SnMoSeTe3 (P-6m2)

SnMoSeTe3 was built from WMoSeTe3 (P-6m2) by replacing W by Nb, then replacing Nb by Sn.

Method
The geometry is from r2SCAN+rVV10 (VASP, 450 eV cutoff) under symmetry constraints. Single-point runs followed with the hybrid HSE06 (VASP) and LDA (GPAW). Values from rev-vdW-DF2 (VASP) follow a separate relaxation.

Computing times, on virtual CPUs of a shared Intel Xeon server
Method | k-points | One run
r2SCAN+rVV10 (VASP) | 10×10×1 | not given
rev-vdW-DF2 (VASP) | 10×10×1 | not given
LDA (GPAW) | 10×10×1 | 4.2 min on 2 CPUs
LAK (VASP) | 10×10×1 | not given
MS-PBEl (VASP) | 10×10×1 | not given
HSE06 (VASP) | 10×10×1 | not given
One run is the wall time to compute the 12-atom cell from scratch, at fixed geometry with those k-points, plus any analysis of its bands, orbitals and charges, which differs between methods. HSE06 (VASP) takes its exact exchange from every second k-point along each axis.

A machine-learned potential finds that this structure, once disturbed, distorts and gains at least 96 meV per atom. HSE06 tends to make a metal's bands too wide and its moments too large, so a GGA is often nearer to measurement. The density of states is a broadened average over interpolated bands, and can be 20% or more from the value at the Fermi level itself.

Properties
Property | Method and value
Formation energy (eV/atom) | r2SCAN+rVV10 gives −0.141, rev-vdW-DF2 gives −0.114
Volume per atom (Å³) | r2SCAN+rVV10 gives 27.19, rev-vdW-DF2 gives 26.71
Density of states within 0.4 eV of E_F (states/eV per atom) | r2SCAN+rVV10 gives 0.30, HSE06 gives 0.21, rev-vdW-DF2 gives 0.37, LDA gives 0.36

It has no band gap in r2SCAN+rVV10. It has none in HSE06 either.

Structure
data_SnMoSeTe3
_symmetry_space_group_name_H-M 'P-6m2'
_symmetry_Int_Tables_number 187
_cell_length_a 3.658
_cell_length_b 3.658
_cell_length_c 28.161
_cell_angle_alpha 90
_cell_angle_beta 90
_cell_angle_gamma 120
loop_
_atom_site_label
_atom_site_fract_x
_atom_site_fract_y
_atom_site_fract_z
Se1 0 0 0.0612
Mo1 0 0 0.2353
Te1 0.6667 0.3333 0.1729
Te2 0.6667 0.3333 0.2977
Te3 0 0 0.423
Sn1 0.6667 0.3333 0
Sn2 0.6667 0.3333 0.5